Relaxed structures: GaAl5

Films of GaAl5 with (10-10) faces were cut to different thicknesses. Each has the bulk's composition, and bare surfaces. Indices refer to the conventional cell of the ordered crystal (P-3m1). On the cubic axes of the simpler crystal in which Al and Ga aren't told apart, (10-10) is of the type {211}. The in-plane lattice was held at the bulk's, and all atoms relaxed.

The (10-10) surface of GaAl5 (P-3m1), 4.9 Å film, relaxed in r2SCAN (VASP):
12
Lattice="2.831 0 0 0 13.8691 0 0 0 17.1184" pbc="T T F"
Al 0 5.082 6.262
Al 0 2.598 7.115
Ga 1.416 0.271 7.207
Al 1.416 7.159 7.346
Al 0 11.861 7.605
Al 0 9.264 8.37
Al 1.416 4.605 8.748
Al 1.416 2.008 9.514
Al 0 6.71 9.772
Ga 0 13.598 9.911
Al 1.416 11.271 10.003
Al 1.416 8.787 10.856

The (10-10) surface of GaAl5 (P-3m1), 4.9 Å film, relaxed in PBEsol (GPAW):
12
Lattice="2.8536 0 0 0 13.9842 0 0 0 17.1184" pbc="T T F"
Al 0 5.147 6.403
Ga 1.427 0.297 7.223
Al 0 2.637 7.16
Al 1.427 7.259 7.358
Al 0 11.974 7.547
Al 0 9.392 8.272
Al 1.427 4.593 8.847
Al 1.427 2.01 9.571
Al 0 6.725 9.76
Ga 0 13.687 9.896
Al 1.427 11.348 9.959
Al 1.427 8.837 10.716

The (10-10) surface of GaAl5 (P-3m1), 7.4 Å film, relaxed in r2SCAN (VASP):
18
Lattice="2.831 0 0 0 13.8691 0 0 0 19.5895" pbc="T T F"
Al 0 4.557 6.636
Al 0 11.515 6.619
Ga 1.416 13.838 7.317
Al 1.416 6.846 7.402
Al 0 9.176 8.048
Al 0 2.251 8.081
Al 1.416 4.607 9.086
Al 1.416 11.559 9.051
Ga 0 0 9.795
Al 0 6.935 9.795
Al 1.416 2.31 10.538
Al 1.416 9.262 10.503
Al 0 4.693 11.541
Al 0 11.618 11.509
Al 1.416 7.023 12.188
Ga 1.416 0.031 12.273
Al 0 2.354 12.971
Al 0 9.312 12.953

The (10-10) surface of GaAl5 (P-3m1), 7.4 Å film, relaxed in PBEsol (GPAW):
18
Lattice="2.8536 0 0 0 13.9842 0 0 0 19.5895" pbc="T T F"
Al 0 4.58 6.615
Al 0 11.583 6.614
Ga 1.427 13.943 7.302
Al 1.427 6.887 7.377
Al 0 9.234 8.028
Al 0 2.277 8.065
Al 1.427 4.65 9.084
Al 1.427 11.646 9.056
Ga 0 0 9.795
Al 0 6.992 9.795
Al 1.427 2.338 10.534
Al 1.427 9.334 10.505
Al 0 11.707 11.525
Al 0 4.75 11.561
Al 1.427 7.097 12.212
Ga 1.427 0.041 12.287
Al 0 2.401 12.975
Al 0 9.404 12.975

The (10-10) surface of GaAl5 (P-3m1), 9.9 Å film, relaxed in r2SCAN (VASP):
24
Lattice="2.831 0 0 0 13.8691 0 0 0 22.0605" pbc="T T F"
Al 0 4.606 6.596
Al 0 11.566 6.571
Ga 1.416 0.005 7.213
Al 1.416 6.857 7.406
Al 0 2.269 8.089
Al 0 9.192 8.092
Al 1.416 4.582 9.047
Al 1.416 11.548 9.01
Al 0 6.908 9.832
Ga 0 13.848 9.79
Al 1.416 2.303 10.605
Al 1.416 9.255 10.588
Al 0 4.614 11.473
Al 0 11.566 11.456
Al 1.416 6.962 12.229
Ga 1.416 0.021 12.271
Al 0 9.287 13.013
Al 0 2.321 13.051
Al 1.416 4.677 13.969
Al 1.416 11.6 13.971
Al 0 7.012 14.655
Ga 0 13.865 14.847
Al 1.416 2.304 15.489
Al 1.416 9.263 15.465

The (10-10) surface of GaAl5 (P-3m1), 9.9 Å film, relaxed in PBEsol (GPAW):
24
Lattice="2.8536 0 0 0 13.9842 0 0 0 22.0605" pbc="T T F"
Al 0 4.618 6.583
Al 0 11.608 6.563
Ga 1.427 13.96 7.198
Al 1.427 6.896 7.366
Al 0 2.281 8.077
Al 0 9.24 8.056
Al 1.427 4.621 9.048
Al 1.427 11.625 9.009
Al 0 6.961 9.821
Ga 0 13.956 9.778
Al 1.427 2.319 10.603
Al 1.427 9.318 10.579
Al 0 4.666 11.481
Al 0 11.665 11.458
Al 1.427 7.023 12.24
Ga 1.427 0.028 12.283
Al 0 9.363 13.012
Al 0 2.359 13.051
Al 1.427 4.744 14.005
Al 1.427 11.703 13.984
Al 0 7.088 14.695
Ga 0 0.024 14.863
Al 1.427 2.376 15.497
Al 1.427 9.366 15.478
